HoMn2CAs (Cmcm)

The starting structure is that of YRu2CP (Cmcm), with Y replaced by Ho, Ru replaced by Mn, and P replaced by As.

VASP relaxed the atoms and the lattice in PBE, with PBE PAW potentials (C, Mn_pv, As, Ho_3), a 520 eV cutoff, Gaussian smearing of 0.1 eV and 8×8×4 k-points along the computed cell's own vectors. The spins are collinear and spin–orbit coupling is left out, so no moment has an orbital part. An atom's moment is the part within a sphere round it, so the atoms' moments needn't add up to the cell's. In a test, such moments on V to Ni lay typically 0.2 to 0.4 μB from measured ordered moments. In a test, a search of spin orders like the one below ended with antiparallel spins for three in four known antiferromagnets, and with parallel ones for seven in eight ferromagnets.

Computing times, on virtual CPUs of a shared server
Method | k-points | Work | Runs | Total CPU time
PBE (VASP) | 8×8×4 | 1 cell of 10 atoms, relaxed | 6 | 3.7 h
A total includes any relaxation, mostly from another method's geometry, and further runs for band edges, spin states, other properties or references, whose cells and meshes can differ.

The 4f electrons of Ho are frozen in the core, as in Ho³⁺, so no computed moment includes theirs. By Hund's rules the free ion has 10 μB, from spin and orbit together, and a crystal's field can lower that. The PBE formation energy is against the pure elements, each relaxed by the same method, and has no fitted corrections. In a test on known compounds, such values lay typically 0.05 eV per atom from measured enthalpies, and over 0.18 in one case of ten. It doesn't show whether the crystal is stable against other compounds.

Property | Method and value
Net spin moment of the 10-atom cell, without the 4f electrons of Ho | PBE gives 4.85 μB
Formation energy | PBE gives −0.514 eV/atom
Volume | PBE gives 13.93 Å³ per atom

In PBE the state given has parallel spins, and no gap or one of under 0.1 eV. Its spins started with sizes of 4 μB on Mn. The crystal was first relaxed from a start with parallel spins, and two other patterns of signs were then tried at that geometry. The first state is the one given. The nearest other had antiparallel spins that cancel, and lay 8 meV per atom of Mn above it. So small a difference leaves the true order open. The relaxation kept the symmetry of the atoms and their starting spins. Any distortions of under 0.02 Å were then averaged out.

The crystal is orthorhombic, Cmcm (No. 63), with a = 3.695 Å, b = 10.643 Å, c = 7.086 Å. These and the sites are of the conventional cell, and the computed one has 10 atoms.

Element | Site | Position | Spin moment in PBE, without the 4f electrons of Ho (μB)
C | 4a | 0, 0, 0 | −0.10
Mn | 8f | 0, 0.1663, 0.0562 | 1.30
As | 4c | 0, 0.7356, 1/4 | −0.05
Ho | 4c | 0, 0.4591, 1/4 | −0.05